Relaxed structures: BiSb3Sn4O14

In BiSb3Sn4O14, every Sn atom was replaced by Si, Zr or Pb. Each began in the structure of BiSb3Sn4O14, and the atoms and the lattice relaxed within its symmetry.

BiSb3Pb4O14 (R-3m), held on the lattice of BiSb3Sn4O14, relaxed in PBE (VASP):
{"group": "R-3m", "cell": {"a": 7.537, "c": 18.465}, "sites": [["Bi", "3a", 0, 0, 0], ["O", "6c", 0, 0, 0.1285], ["O", "18h", 0.0391, 0.5195, 0.1152], ["O", "18h", 0.0401, 0.5201, 0.3668], ["Pb", "3b", 0, 0, 0.5], ["Pb", "9e", 0, 0.5, 0], ["Sb", "9d", 0, 0.5, 0.5]]}
